Relaxed structures: CoAgCu6

In CoAgCu6, every Co atom was replaced by Ni or Rh. Each began in the structure of CoAgCu6, and the atoms and the lattice relaxed within its symmetry.

CoAgCu6 (Pmm2), spin-polarized, relaxed in r2SCAN:
{"group": "Pmm2", "cell": {"a": 2.583, "b": 8.48, "c": 4.474}, "sites": [["Ag", "1b", 0, 0.5, 0.3319], ["Co", "1a", 0, 0, 0.3294], ["Cu", "1c", 0.5, 0, 0.8278], ["Cu", "1d", 0.5, 0.5, 0.8333], ["Cu", "2g", 0, 0.2443, 0.6742], ["Cu", "2h", 0.5, 0.238, 0.1647]]}

CoAgCu6 (Pmm2), spin-polarized, relaxed in HSE06:
{"group": "Pmm2", "cell": {"a": 2.64, "b": 8.573, "c": 4.574}, "sites": [["Ag", "1b", 0, 0.5, 0.6699], ["Co", "1a", 0, 0, 0.6543], ["Cu", "1c", 0.5, 0, 0.1585], ["Cu", "1d", 0.5, 0.5, 0.1695], ["Cu", "2g", 0, 0.2427, 0.3326], ["Cu", "2h", 0.5, 0.2403, 0.8413]]}

NiAgCu6 (Pmm2), relaxed in HSE06:
{"group": "Pmm2", "cell": {"a": 2.653, "b": 8.519, "c": 4.45}, "sites": [["Ag", "1b", 0, 0.5, 0.319], ["Cu", "1c", 0.5, 0, 0.8263], ["Cu", "1d", 0.5, 0.5, 0.8211], ["Cu", "2g", 0, 0.2431, 0.6764], ["Cu", "2h", 0.5, 0.2341, 0.1742], ["Ni", "1a", 0, 0, 0.3325]]}

RhAgCu6 (Pmm2), relaxed in r2SCAN:
{"group": "Pmm2", "cell": {"a": 2.65, "b": 8.517, "c": 4.462}, "sites": [["Ag", "1b", 0, 0.5, 0.3288], ["Cu", "1c", 0.5, 0, 0.8273], ["Cu", "1d", 0.5, 0.5, 0.83], ["Cu", "2g", 0, 0.2472, 0.6786], ["Cu", "2h", 0.5, 0.2435, 0.164], ["Rh", "1a", 0, 0, 0.3286]]}

RhAgCu6 (Pmm2), relaxed in HSE06:
{"group": "Pmm2", "cell": {"a": 2.705, "b": 8.605, "c": 4.471}, "sites": [["Ag", "1b", 0, 0.5, 0.3245], ["Cu", "1c", 0.5, 0, 0.8229], ["Cu", "1d", 0.5, 0.5, 0.826], ["Cu", "2g", 0, 0.2457, 0.6802], ["Cu", "2h", 0.5, 0.2427, 0.1717], ["Rh", "1a", 0, 0, 0.3229]]}
